Magnetic moments of NaLaMn2F8 (I422)

The starting structure is that of NaSmCu2F8 (I422), with Cu replaced by Mn, and Sm replaced by La.

Method
VASP relaxed the atoms and the lattice in PBE+U, with PBE PAW potentials (F, Na_pv, Mn_pv, La), a 520 eV cutoff, Gaussian smearing of 0.05 eV, U = 3.9 eV on Mn d and 6×6×6 k-points along the computed cell's own vectors. r2SCAN was run once at that geometry, with no U, from the same starting spins. The spins are collinear and spin–orbit coupling is left out, so no moment has an orbital part. An atom's moment is the part within a sphere round it, so the atoms' moments needn't add up to the cell's. In a test, such moments on V to Ni lay typically 0.2 to 0.4 μB from measured ordered moments. In a test, a search of spin orders like the one below ended with antiparallel spins for three in four known antiferromagnets, and with parallel ones for seven in eight ferromagnets.

Computing times, on virtual CPUs of a shared Intel Xeon server
Method | k-points | Work | Runs | Total CPU time
PBE+U (VASP) | 6×6×6 | 1 cell of 12 atoms, relaxed | 7 | 3.2 h
r2SCAN (VASP) | 6×6×6 | 1 cell of 12 atoms, fixed geometry | 1 | 2.6 h
A total includes any relaxation, mostly from another method's geometry, and further runs for band edges, spin states, other properties or references, whose cells and meshes can differ.

A machine-learned potential finds that the relaxed structure, once disturbed, distorts and gains about 10 meV per atom or more. The PBE+U formation energy is against the pure elements, each relaxed by the same method but with no U on Mn. It includes the fitted corrections of Wang et al. (2021) that the Materials Project uses: −0.462 eV for each F and −1.668 eV for each Mn. In a test on known compounds, such values lay typically 0.05 eV per atom from measured enthalpies, and over 0.18 in one case of ten. It doesn't show whether the crystal is stable against other compounds.

Structure
The crystal is tetragonal (I422). Its 12-atom cell in POSCAR format:
NaLaMn2F8
1.0
-2.7678 2.7678 5.5441
2.7678 -2.7678 5.5441
2.7678 2.7678 -5.5441
F Na Mn La
8 1 2 1
Direct
0.4173 0.3331 0.4938
0.8393 0.9235 0.5062
0.3331 0.8393 0.9158
0.1607 0.6669 0.0842
0.9235 0.4173 0.0842
0.5827 0.0765 0.9158
0.0765 0.1607 0.4938
0.6669 0.5827 0.5062
0.5 0.5 0
0.75 0.25 0.5
0.25 0.75 0.5
0 0 0

Spin moments in μB, in the same order of atoms:
PBE+U: 0.01 0.01 −0.01 −0.01 −0.01 −0.01 0.01 0.01 0.00 4.68 −4.68 0.00
r2SCAN: 0.02 0.02 −0.02 −0.02 −0.02 −0.02 0.02 0.02 0.00 4.63 −4.63 0.00

Results
Net spin moment of the 12-atom cell: PBE+U gives 0.00 μB, r2SCAN gives 0.00 μB
Formation energy: PBE+U gives −3.450 eV/atom
Volume: PBE+U gives 14.16 Å³ per atom

In PBE+U the state given has antiparallel spins that cancel, and a gap at the computed k-points. Its spins started with sizes of 5 μB on Mn. The crystal was first relaxed from a start with parallel spins, and two other patterns of signs were then tried at that geometry. The lower lay 3 meV per atom of Mn below the first state, so it was relaxed in its turn and is the one given. The first had parallel spins, with a net moment of 10.00 μB for this cell. So small a difference leaves the true order open. The relaxation kept the symmetry of the atoms and their starting spins. Any distortions of under 0.02 Å were then averaged out.